Relaxed structures: MoSi2

One point defect at a time was put into MoSi2: Si vacancy; Mo vacancy. The perfect cell has 27 atoms. Its lattice was held, and the atoms relaxed.

A neutral Si vacancy in MoSi2 (P6222), 27-atom cell, relaxed in PBEsol (GPAW):
{"group": "C2", "cell": {"a": 13.739, "b": 7.932, "c": 8.012, "beta": 124.86}, "sites": [["Mo", "2b", 0, 0.4365, 0.5], ["Mo", "4c", 0.0308, 0.6934, 0.8427], ["Mo", "4c", 0.1385, 0.1941, 0.1652], ["Mo", "4c", 0.172, 0.9502, 0.5007], ["Mo", "4c", 0.1935, 0.1968, 0.8329], ["Si", "2b", 0, 0.0925, 0.5], ["Si", "4c", 0.0263, 0.3627, 0.834], ["Si", "4c", 0.0286, 0.0219, 0.8289], ["Si", "4c", 0.1367, 0.5261, 0.1694], ["Si", "4c", 0.1423, 0.8648, 0.1668], ["Si", "4c", 0.1575, 0.6188, 0.5029], ["Si", "4c", 0.1667, 0.2832, 0.4997], ["Si", "4c", 0.1791, 0.8573, 0.8082], ["Si", "4c", 0.1954, 0.5262, 0.8382]]}

A neutral Mo vacancy in MoSi2 (P6222), 27-atom cell, relaxed in PBEsol (GPAW):
{"group": "C2", "cell": {"a": 13.739, "b": 7.932, "c": 8.012, "beta": 124.86}, "sites": [["Mo", "4c", 0.0301, 0.9168, 0.8335], ["Mo", "4c", 0.1374, 0.4174, 0.1628], ["Mo", "4c", 0.1669, 0.1671, 0.4987], ["Mo", "4c", 0.1933, 0.4154, 0.8353], ["Si", "2b", 0, 0.0013, 0.5], ["Si", "2b", 0, 0.3323, 0.5], ["Si", "4c", 0.0268, 0.5855, 0.8197], ["Si", "4c", 0.0303, 0.249, 0.8338], ["Si", "4c", 0.1356, 0.7455, 0.1633], ["Si", "4c", 0.1398, 0.0853, 0.1644], ["Si", "4c", 0.1652, 0.827, 0.4959], ["Si", "4c", 0.1682, 0.5067, 0.505], ["Si", "4c", 0.1861, 0.7478, 0.819], ["Si", "4c", 0.1935, 0.0863, 0.8348]]}
